Computed properties of Mo4Co2NiRu (Pmm2)

This crystal was modelled from Mo2CoNi (Pmm2) by making a 2 + 2 superlattice of Ni and Cu (001) planes (on the ordered crystal's own axes), then replacing Cu by Ru.

Method
We optimised the atoms and lattice with plane-wave r2SCAN, keeping the symmetry. We then ran the hybrid HSE06 on the result. For comparison we relaxed it with PBEsol.

Computing times, on virtual CPUs of a shared AMD EPYC server
Method | k-points | One run
r2SCAN | 13×8×2 | 2.8 min on 2 CPUs
PBEsol | 13×8×2 | 3 min on 1 CPU
r2SCAN+rVV10 | 13×8×2 | 1.7 min on 2 CPUs
HSE06 | 12×8×2 | 2.3 min on 12 CPUs
One run is the wall time to compute the 16-atom cell from scratch, at fixed geometry with those k-points, plus any analysis of its bands, orbitals and charges, which differs between methods.

The properties listed below are for a state with no moment on Co or Ni. HSE06 tends to make a metal's bands too wide and its moments too large, so a GGA is often nearer to measurement. The density of states is a broadened average over interpolated bands, and can be 20% or more from the value at the Fermi level itself.

Structure
data_Mo4Co2NiRu
_symmetry_space_group_name_H-M 'Pmm2'
_symmetry_Int_Tables_number 25
_cell_length_a 2.678
_cell_length_b 4.275
_cell_length_c 18.507
_cell_angle_alpha 90
_cell_angle_beta 90
_cell_angle_gamma 90
loop_
_atom_site_label
_atom_site_fract_x
_atom_site_fract_y
_atom_site_fract_z
Co1 0.5 0 0.1216
Co2 0.5 0 0.3753
Co3 0.5 0 0.6322
Co4 0.5 0 0.8779
Ru1 0.5 0.5 0.2098
Ru2 0.5 0.5 0.4641
Ni1 0.5 0.5 0.7139
Ni2 0.5 0.5 0.9588
Mo1 0 0 0.2497
Mo2 0 0 0.5048
Mo3 0 0 0.7509
Mo4 0 0 0.9963
Mo5 0 0.5 0.0856
Mo6 0 0.5 0.3407
Mo7 0 0.5 0.5949
Mo8 0 0.5 0.8401

Properties
Formation energy (eV/atom): r2SCAN gives 0.138, PBEsol gives 0.023
Volume per atom (Å³): r2SCAN gives 13.24, PBEsol gives 13.06
Bulk modulus (GPa): PBEsol gives 281
Density of states within 0.4 eV of E_F (states/eV per atom): r2SCAN gives 0.97, HSE06 gives 0.71, PBEsol gives 1.01

It has no band gap in r2SCAN, and the states at the Fermi level are mainly Mo d and Co d. It has none in HSE06 either.

Stability
At 0 K, PBEsol finds no imaginary vibration at the zone centre. In r2SCAN it is unstable against its elements.